Relaxed structures: Pt2Te

In Pt2Te, every Pt atom was replaced by Ti, Ni, Pd or Ir. Each began in the structure of Pt2Te, and the atoms and the lattice relaxed within its symmetry.

Pt2Te (P63/mmc), relaxed in SOGGA (VASP):
{"group": "P6_3/mmc", "cell": {"a": 3.897, "c": 8.619}, "sites": [["Pt", "4f", "1/3", "2/3", 0.0848], ["Te", "2b", 0, 0, 0.25]]}

Pt2Te (P63/mmc), relaxed in r2SCAN+rVV10 (our DFT code):
{"group": "P6_3/mmc", "cell": {"a": 3.894, "c": 8.83}, "sites": [["Pt", "4f", "1/3", "2/3", 0.0843], ["Te", "2b", 0, 0, 0.25]]}

Ti2Te (P63/mmc), relaxed in SOGGA (VASP):
{"group": "P6_3/mmc", "cell": {"a": 3.334, "c": 11.947}, "sites": [["Te", "2b", 0, 0, 0.25], ["Ti", "4f", "1/3", "2/3", 0.0854]]}

Ti2Te (P63/mmc), relaxed in r2SCAN+rVV10 (our DFT code):
{"group": "P6_3/mmc", "cell": {"a": 3.403, "c": 11.939}, "sites": [["Te", "2b", 0, 0, 0.25], ["Ti", "4f", "1/3", "2/3", 0.0859]]}

Ni2Te (P63/mmc), unstable to distortion according to a learned potential, relaxed in SOGGA (VASP):
{"group": "P6_3/mmc", "cell": {"a": 3.754, "c": 7.317}, "sites": [["Ni", "4f", "1/3", "2/3", 0.0759], ["Te", "2b", 0, 0, 0.25]]}

Ni2Te (P63/mmc), unstable to distortion according to a learned potential, relaxed in r2SCAN+rVV10 (our DFT code):
{"group": "P6_3/mmc", "cell": {"a": 3.749, "c": 7.546}, "sites": [["Ni", "4f", "1/3", "2/3", 0.0784], ["Te", "2b", 0, 0, 0.25]]}

Ni2Te (P63/mmc), unstable to distortion according to a learned potential, relaxed in HISS (our DFT code):
{"group": "P6_3/mmc", "cell": {"a": 3.72, "c": 7.582}, "sites": [["Ni", "4f", "1/3", "2/3", 0.0804], ["Te", "2b", 0, 0, 0.25]]}

Pd2Te (P63/mmc), relaxed in SOGGA (VASP):
{"group": "P6_3/mmc", "cell": {"a": 3.92, "c": 8.41}, "sites": [["Pd", "4f", "1/3", "2/3", 0.0843], ["Te", "2b", 0, 0, 0.25]]}

Pd2Te (P63/mmc), relaxed in HISS (our DFT code):
{"group": "P6_3/mmc", "cell": {"a": 3.92, "c": 8.646}, "sites": [["Pd", "4f", "1/3", "2/3", 0.0849], ["Te", "2b", 0, 0, 0.25]]}

Ir2Te (P63/mmc), relaxed in SOGGA (VASP):
{"group": "P6_3/mmc", "cell": {"a": 4.019, "c": 7.764}, "sites": [["Ir", "4f", "1/3", "2/3", 0.0781], ["Te", "2b", 0, 0, 0.25]]}

Ir2Te (P63/mmc), relaxed in r2SCAN+rVV10 (our DFT code):
{"group": "P6_3/mmc", "cell": {"a": 4.022, "c": 7.891}, "sites": [["Ir", "4f", "1/3", "2/3", 0.0803], ["Te", "2b", 0, 0, 0.25]]}

Ir2Te (P63/mmc), relaxed in HISS (our DFT code):
{"group": "P6_3/mmc", "cell": {"a": 4.009, "c": 7.829}, "sites": [["Ir", "4f", "1/3", "2/3", 0.0822], ["Te", "2b", 0, 0, 0.25]]}

Ti2Te (P63/mmc), held on the lattice of Pt2Te, spin-polarized, relaxed in r2SCAN (our DFT code):
{"group": "P6_3/mmc", "cell": {"a": 3.909, "c": 8.872}, "sites": [["Te", "2b", 0, 0, 0.25], ["Ti", "4f", "1/3", "2/3", 0.0819]]}

Ti2Te (P63/mmc), held on the lattice of Pt2Te, spin-polarized, relaxed in PBEsol (our DFT code):
{"group": "P6_3/mmc", "cell": {"a": 3.91, "c": 8.686}, "sites": [["Te", "2b", 0, 0, 0.25], ["Ti", "4f", "1/3", "2/3", 0.0838]]}

Ti2Te (P63/mmc), held on the lattice of Pt2Te, spin-polarized, relaxed in SOGGA (VASP):
{"group": "P6_3/mmc", "cell": {"a": 3.897, "c": 8.62}, "sites": [["Te", "2b", 0, 0, 0.25], ["Ti", "4f", "1/3", "2/3", 0.0835]]}

Ti2Te (P63/mmc), held on the lattice of Pt2Te, spin-polarized, relaxed in r2SCAN+rVV10 (our DFT code):
{"group": "P6_3/mmc", "cell": {"a": 3.893, "c": 8.833}, "sites": [["Te", "2b", 0, 0, 0.25], ["Ti", "4f", "1/3", "2/3", 0.0816]]}

Ti2Te (P63/mmc), held on the lattice of Pt2Te, spin-polarized, relaxed in HISS (our DFT code):
{"group": "P6_3/mmc", "cell": {"a": 3.876, "c": 8.8}, "sites": [["Te", "2b", 0, 0, 0.25], ["Ti", "4f", "1/3", "2/3", 0.0805]]}
